Relaxed structures: Ga2SnI6

In Ga2SnI6, one Sn atom in 4 was replaced by In, Pb or Bi. All runs used one cell of 36 atoms, in which the atoms and the lattice relaxed.

Ga2SnI6 (R3), relaxed in r2SCAN+D3(BJ) (our DFT code):
{"group": "R3", "cell": {"a": 7.382, "c": 23.21}, "sites": [["Ga", "3a", 0, 0, 0.0997], ["Ga", "3a", 0, 0, 0.9969], ["I", "9b", 0.0008, 0.3363, 0.6243], ["I", "9b", 0.0046, 0.67, 0.1384], ["Sn", "3a", 0, 0, 0.3812]]}

Ga2SnI6 (R3), relaxed in r2SCAN+rVV10 (our DFT code):
{"group": "R3", "cell": {"a": 7.348, "c": 23.027}, "sites": [["Ga", "3a", 0, 0, 0.1], ["Ga", "3a", 0, 0, 0.9966], ["I", "9b", 0.0003, 0.3341, 0.6236], ["I", "9b", 0.0024, 0.6675, 0.1391], ["Sn", "3a", 0, 0, 0.3812]]}

Ga2SnI6 (R3), relaxed in HSE06+D3(BJ) (VASP):
{"group": "R3", "cell": {"a": 7.225, "c": 22.506}, "sites": [["Ga", "3a", 0, 0, 0.1012], ["Ga", "3a", 0, 0, 0.9953], ["I", "9b", 0.0062, 0.3382, 0.2889], ["I", "9b", 0.0067, 0.6699, 0.4739], ["Sn", "3a", 0, 0, 0.3814]]}

Ga2SnI6 (R3), relaxed in LDA (CP2K):
{"group": "R3", "cell": {"a": 7.233, "c": 22.511}, "sites": [["Ga", "3a", 0, 0, 0.1012], ["Ga", "3a", 0, 0, 0.996], ["I", "9b", 0.0009, 0.6625, 0.1408], ["I", "9b", 0.0036, 0.334, 0.2886], ["Sn", "3a", 0, 0, 0.3808]]}

In substituting for Sn in Ga2SnI6 (R3), 1 in 4, spin-polarized, relaxed in r2SCAN+D3(BJ) (our DFT code):
{"group": "R3", "cell": {"a": 14.741, "c": 23.179}, "sites": [["Ga", "3a", 0, 0, 0.0031], ["Ga", "3a", 0, 0, 0.9002], ["Ga", "9b", 0.1671, 0.8326, 0.2336], ["Ga", "9b", 0.1672, 0.8325, 0.3365], ["I", "9b", 0.0004, 0.3316, 0.3763], ["I", "9b", 0.0006, 0.8314, 0.3758], ["I", "9b", 0.0008, 0.8345, 0.0425], ["I", "9b", 0.0017, 0.1671, 0.8613], ["I", "9b", 0.0025, 0.6678, 0.8613], ["I", "9b", 0.1643, 0.4976, 0.8616], ["I", "9b", 0.1644, 0.0018, 0.5285], ["I", "9b", 0.1647, 0.1638, 0.7083], ["In", "3a", 0, 0, 0.6186], ["Sn", "9b", 0.0002, 0.5, 0.6189]]}

In substituting for Sn in Ga2SnI6 (R3), 1 in 4, spin-polarized, relaxed in rVV10 (our DFT code):
{"group": "R3", "cell": {"a": 14.787, "c": 22.812}, "sites": [["Ga", "3a", 0, 0, 0.0052], ["Ga", "3a", 0, 0, 0.8987], ["Ga", "9b", 0.1676, 0.3352, 0.2314], ["Ga", "9b", 0.1676, 0.8322, 0.3381], ["I", "9b", 0.0003, 0.837, 0.3774], ["I", "9b", 0.0036, 0.1676, 0.5245], ["I", "9b", 0.004, 0.3343, 0.7117], ["I", "9b", 0.0043, 0.8354, 0.712], ["I", "9b", 0.0046, 0.6691, 0.5257], ["I", "9b", 0.1638, 0.0008, 0.1932], ["I", "9b", 0.1652, 0.4953, 0.5261], ["I", "9b", 0.1659, 0.6705, 0.7118], ["In", "3a", 0, 0, 0.6187], ["Sn", "9b", 0.0001, 0.5001, 0.6191]]}

In substituting for Sn in Ga2SnI6 (R3), 1 in 4, spin-polarized, relaxed in r2SCAN+rVV10 (our DFT code):
{"group": "R3", "cell": {"a": 14.673, "c": 22.986}, "sites": [["Ga", "3a", 0, 0, 0.0034], ["Ga", "3a", 0, 0, 0.8998], ["Ga", "9b", 0.167, 0.8326, 0.2332], ["Ga", "9b", 0.1671, 0.8325, 0.3368], ["I", "9b", 0.0001, 0.6654, 0.5274], ["I", "9b", 0.0002, 0.3327, 0.377], ["I", "9b", 0.0003, 0.8355, 0.7089], ["I", "9b", 0.0004, 0.8325, 0.3764], ["I", "9b", 0.0004, 0.1673, 0.8607], ["I", "9b", 0.1641, 0.0004, 0.5279], ["I", "9b", 0.1657, 0.4989, 0.8609], ["I", "9b", 0.1669, 0.1665, 0.0431], ["In", "3a", 0, 0, 0.6186], ["Sn", "9b", 0.0002, 0.4999, 0.6189]]}

In substituting for Sn in Ga2SnI6 (R3), 1 in 4, spin-polarized, relaxed in HSE06+D3(BJ) (VASP):
{"group": "R3", "cell": {"a": 14.435, "c": 22.474}, "sites": [["Ga", "3a", 0, 0, 0.0044], ["Ga", "3a", 0, 0, 0.8984], ["Ga", "9b", 0.1667, 0.8325, 0.2319], ["Ga", "9b", 0.1668, 0.8324, 0.338], ["I", "9b", 0.0021, 0.334, 0.7119], ["I", "9b", 0.0031, 0.1662, 0.527], ["I", "9b", 0.0037, 0.668, 0.5259], ["I", "9b", 0.004, 0.8365, 0.71], ["I", "9b", 0.1649, 0.0009, 0.1928], ["I", "9b", 0.1651, 0.1643, 0.3779], ["I", "9b", 0.1652, 0.4961, 0.526], ["I", "9b", 0.1659, 0.6696, 0.711], ["In", "3a", 0, 0, 0.6188], ["Sn", "9b", 0.0002, 0.4998, 0.6189]]}

In substituting for Sn in Ga2SnI6 (R3), 1 in 4, spin-polarized, relaxed in LDA (CP2K):
{"group": "R3", "cell": {"a": 14.447, "c": 22.472}, "sites": [["Ga", "3a", 0, 0, 0.0041], ["Ga", "3a", 0, 0, 0.8988], ["Ga", "9b", 0.1671, 0.8324, 0.232], ["Ga", "9b", 0.1672, 0.8324, 0.3374], ["I", "9b", 0.0004, 0.3321, 0.0454], ["I", "9b", 0.0008, 0.67, 0.859], ["I", "9b", 0.0014, 0.1638, 0.5255], ["I", "9b", 0.0018, 0.8369, 0.7113], ["I", "9b", 0.1643, 0.4971, 0.5259], ["I", "9b", 0.1653, 0.6677, 0.7115], ["I", "9b", 0.1666, 0.1655, 0.3779], ["I", "9b", 0.1668, 0.0019, 0.1929], ["In", "3a", 0, 0, 0.6188], ["Sn", "9b", 0.0002, 0.5, 0.6191]]}

Pb substituting for Sn in Ga2SnI6 (R3), 1 in 4, relaxed in r2SCAN+D3(BJ) (our DFT code):
{"group": "R3", "cell": {"a": 14.783, "c": 23.246}, "sites": [["Ga", "3a", 0, 0, 0.0034], ["Ga", "3a", 0, 0, 0.9008], ["Ga", "9b", 0.0003, 0.4998, 0.9003], ["Ga", "9b", 0.0004, 0.5001, 0.0029], ["I", "9b", 0.0001, 0.3322, 0.375], ["I", "9b", 0.0005, 0.8329, 0.3752], ["I", "9b", 0.0019, 0.8355, 0.0427], ["I", "9b", 0.0025, 0.6667, 0.8615], ["I", "9b", 0.0027, 0.1672, 0.8619], ["I", "9b", 0.1655, 0.4977, 0.862], ["I", "9b", 0.1665, 0.6691, 0.3769], ["I", "9b", 0.1672, 0.4986, 0.1936], ["Pb", "3a", 0, 0, 0.6188], ["Sn", "9b", 0, 0.5003, 0.6189]]}

Pb substituting for Sn in Ga2SnI6 (R3), 1 in 4, relaxed in rVV10 (our DFT code):
{"group": "R3", "cell": {"a": 14.818, "c": 22.846}, "sites": [["Ga", "3a", 0, 0, 0.0049], ["Ga", "3a", 0, 0, 0.8986], ["Ga", "9b", 0.0002, 0.4999, 0.0048], ["Ga", "9b", 0.0002, 0.4997, 0.8984], ["I", "9b", 0.0037, 0.8322, 0.7124], ["I", "9b", 0.0038, 0.6694, 0.5262], ["I", "9b", 0.0041, 0.1709, 0.5247], ["I", "9b", 0.0047, 0.3342, 0.711], ["I", "9b", 0.1627, 0.1622, 0.3778], ["I", "9b", 0.164, 0.0019, 0.1927], ["I", "9b", 0.165, 0.4962, 0.526], ["I", "9b", 0.1659, 0.6697, 0.7115], ["Pb", "3a", 0, 0, 0.6189], ["Sn", "9b", 0.1665, 0.8331, 0.9523]]}

Pb substituting for Sn in Ga2SnI6 (R3), 1 in 4, relaxed in r2SCAN+rVV10 (our DFT code):
{"group": "R3", "cell": {"a": 14.714, "c": 23.054}, "sites": [["Ga", "3a", 0, 0, 0.0036], ["Ga", "3a", 0, 0, 0.9003], ["Ga", "9b", 0.0003, 0.4998, 0.8999], ["Ga", "9b", 0.0004, 0.5001, 0.0033], ["I", "9b", 0, 0.3333, 0.3758], ["I", "9b", 0.0003, 0.8338, 0.376], ["I", "9b", 0.0008, 0.8342, 0.0433], ["I", "9b", 0.0012, 0.6669, 0.8609], ["I", "9b", 0.0016, 0.1674, 0.8611], ["I", "9b", 0.1654, 0.6676, 0.3775], ["I", "9b", 0.166, 0.4988, 0.1931], ["I", "9b", 0.1668, 0.499, 0.8613], ["Pb", "3a", 0, 0, 0.6189], ["Sn", "9b", 0.1664, 0.8331, 0.9522]]}

Pb substituting for Sn in Ga2SnI6 (R3), 1 in 4, relaxed in HSE06+D3(BJ) (VASP):
{"group": "R3", "cell": {"a": 14.47, "c": 22.528}, "sites": [["Ga", "3a", 0, 0, 0.0047], ["Ga", "3a", 0, 0, 0.8989], ["Ga", "9b", 0.0003, 0.4998, 0.8986], ["Ga", "9b", 0.0003, 0.5, 0.0045], ["I", "9b", 0.0027, 0.832, 0.7122], ["I", "9b", 0.003, 0.6686, 0.5264], ["I", "9b", 0.0032, 0.1703, 0.5249], ["I", "9b", 0.0035, 0.3341, 0.7106], ["I", "9b", 0.1638, 0.1632, 0.3775], ["I", "9b", 0.1647, 0.0018, 0.193], ["I", "9b", 0.1651, 0.4972, 0.5263], ["I", "9b", 0.1658, 0.6684, 0.7113], ["Pb", "3a", 0, 0, 0.6189], ["Sn", "9b", 0.1665, 0.8332, 0.9523]]}

Pb substituting for Sn in Ga2SnI6 (R3), 1 in 4, relaxed in LDA (CP2K):
{"group": "R3", "cell": {"a": 14.476, "c": 22.514}, "sites": [["Ga", "3a", 0, 0, 0.004], ["Ga", "3a", 0, 0, 0.8989], ["Ga", "9b", 0.0002, 0.5, 0.004], ["Ga", "9b", 0.0002, 0.4998, 0.8988], ["I", "9b", 0.0005, 0.6689, 0.8593], ["I", "9b", 0.0008, 0.1693, 0.8592], ["I", "9b", 0.0018, 0.8335, 0.712], ["I", "9b", 0.0019, 0.3348, 0.7113], ["I", "9b", 0.0023, 0.1676, 0.5253], ["I", "9b", 0.1652, 0.6668, 0.7116], ["I", "9b", 0.166, 0.1646, 0.378], ["I", "9b", 0.167, 0.0028, 0.1927], ["Pb", "3a", 0, 0, 0.6191], ["Sn", "9b", 0.1666, 0.8332, 0.9525]]}

Bi substituting for Sn in Ga2SnI6 (R3), 1 in 4, relaxed in r2SCAN+D3(BJ) (our DFT code):
{"group": "R3", "cell": {"a": 14.747, "c": 23.278}, "sites": [["Bi", "3a", 0, 0, 0.6186], ["Ga", "3a", 0, 0, 0.0042], ["Ga", "3a", 0, 0, 0.9017], ["Ga", "9b", 0.1674, 0.8312, 0.2332], ["Ga", "9b", 0.1677, 0.3363, 0.3359], ["I", "9b", 0.0002, 0.3334, 0.7079], ["I", "9b", 0.0005, 0.1694, 0.1962], ["I", "9b", 0.0012, 0.1669, 0.8627], ["I", "9b", 0.0018, 0.835, 0.0434], ["I", "9b", 0.002, 0.6678, 0.8613], ["I", "9b", 0.0026, 0.8332, 0.3744], ["I", "9b", 0.1656, 0.0029, 0.5237], ["I", "9b", 0.1667, 0.1644, 0.7125], ["Sn", "9b", 0.0001, 0.5002, 0.619]]}

Bi substituting for Sn in Ga2SnI6 (R3), 1 in 4, relaxed in rVV10 (our DFT code):
{"group": "R3", "cell": {"a": 14.88, "c": 22.631}, "sites": [["Bi", "3a", 0, 0, 0.6203], ["Ga", "3a", 0, 0, 0.0048], ["Ga", "3a", 0, 0, 0.8974], ["Ga", "9b", 0.0043, 0.5047, 0.8975], ["Ga", "9b", 0.0052, 0.5031, 0.0057], ["I", "9b", 0.0034, 0.3345, 0.7123], ["I", "9b", 0.0048, 0.1687, 0.5292], ["I", "9b", 0.0064, 0.8353, 0.7092], ["I", "9b", 0.0065, 0.6688, 0.5245], ["I", "9b", 0.1643, 0.0037, 0.1915], ["I", "9b", 0.1649, 0.1592, 0.3796], ["I", "9b", 0.1661, 0.4948, 0.5252], ["I", "9b", 0.1666, 0.6714, 0.7109], ["Sn", "9b", 0.0012, 0.4999, 0.6187]]}

Bi substituting for Sn in Ga2SnI6 (R3), 1 in 4, relaxed in r2SCAN+rVV10 (our DFT code):
{"group": "R3", "cell": {"a": 14.667, "c": 23.106}, "sites": [["Bi", "3a", 0, 0, 0.6185], ["Ga", "3a", 0, 0, 0.0046], ["Ga", "3a", 0, 0, 0.9014], ["Ga", "9b", 0.1677, 0.3369, 0.3362], ["Ga", "9b", 0.1679, 0.8311, 0.2328], ["I", "9b", 0.0004, 0.6677, 0.8607], ["I", "9b", 0.0006, 0.168, 0.1957], ["I", "9b", 0.0006, 0.8335, 0.0441], ["I", "9b", 0.0019, 0.3338, 0.7085], ["I", "9b", 0.0029, 0.8346, 0.3749], ["I", "9b", 0.1651, 0.001, 0.5228], ["I", "9b", 0.1661, 0.4993, 0.5289], ["I", "9b", 0.1661, 0.1653, 0.7134], ["Sn", "9b", 0.1663, 0.8329, 0.9524]]}

Bi substituting for Sn in Ga2SnI6 (R3), 1 in 4, relaxed in LDA (CP2K):
{"group": "R3", "cell": {"a": 14.469, "c": 22.481}, "sites": [["Bi", "3a", 0, 0, 0.6197], ["Ga", "3a", 0, 0, 0.0047], ["Ga", "3a", 0, 0, 0.8993], ["Ga", "9b", 0.1657, 0.8317, 0.2316], ["Ga", "9b", 0.1668, 0.3336, 0.3373], ["I", "9b", 0.0004, 0.6705, 0.8582], ["I", "9b", 0.0015, 0.1654, 0.5235], ["I", "9b", 0.002, 0.8343, 0.7138], ["I", "9b", 0.003, 0.3352, 0.7107], ["I", "9b", 0.1644, 0.4965, 0.5267], ["I", "9b", 0.165, 0.6671, 0.7119], ["I", "9b", 0.1653, 0.1642, 0.3779], ["I", "9b", 0.1666, 0.0022, 0.1932], ["Sn", "9b", 0.0002, 0.5003, 0.6191]]}
